Orthorhombic AgSbS from first principles

This crystal was modelled from CuSbS (Pmn21) by replacing Cu by Ag.

Method
PBEsol: plane-wave DFT (our DFT code), gave the structure
HSE06: hybrid DFT (our DFT code), relaxed for itself
PET-OMat-S: machine-learned potential, relaxed for itself
r2SCAN: meta-GGA DFT (our DFT code), relaxed for itself

Computing times, on virtual CPUs of a shared AMD EPYC server
Method | k-points | One run
PBEsol (our DFT code) | 9×7×6 | 54 s on 1 CPU
TASK (VASP) | 9×7×6 | not given
r2SCAN (our DFT code) | 9×7×6 | 50 s on 1 CPU
HSE06 (our DFT code) | 7×6×5 | 1.8 min on 4 CPUs
PET-OMat-S | n/a | 1 s on 1 CPU
One run is the wall time to compute the 6-atom cell from scratch, at fixed geometry with those k-points, plus any analysis of its bands, orbitals and charges, which differs between methods.

The formation energy's elemental references include the S8 molecule. HSE06 tends to make a metal's bands too wide and its moments too large, so a GGA is often nearer to measurement. The density of states is a broadened average over interpolated bands, and can be 20% or more from the value at the Fermi level itself.

Structure
data_AgSbS
_symmetry_space_group_name_H-M 'Pmn21'
_symmetry_Int_Tables_number 31
_cell_length_a 3.799
_cell_length_b 5.406
_cell_length_c 6.558
_cell_angle_alpha 90
_cell_angle_beta 90
_cell_angle_gamma 90
loop_
_atom_site_label
_atom_site_fract_x
_atom_site_fract_y
_atom_site_fract_z
S1 0 0.0888 0.615
Ag1 0 0.2042 0.0029
Sb1 0 0.4393 0.3824

Stability
At 0 K, PBEsol finds no imaginary vibration at the zone centre.

Properties
Property | Method and value
Formation energy (eV/atom) | PBEsol gives −0.061, HSE06 gives −0.022, PET-OMat-S gives −0.031, r2SCAN gives −0.081
Volume per atom (Å³) | PBEsol gives 22.45, HSE06 gives 23.27, PET-OMat-S gives 23.74, r2SCAN gives 23.42
Bulk modulus (GPa) | PBEsol gives 66, HSE06 gives 53, PET-OMat-S gives 56, r2SCAN gives 55
Density of states at E_F (states/eV per atom) | PBEsol gives 0.33, HSE06 gives 0.27, r2SCAN gives 0.30
Shear modulus (GPa) | PBEsol gives 13, HSE06 gives 12, PET-OMat-S gives 11, r2SCAN gives 15
Debye temperature from elasticity (K) | PBEsol gives 172, HSE06 gives 165, PET-OMat-S gives 156, r2SCAN gives 181

It has no band gap in PBEsol. It has none in HSE06 either.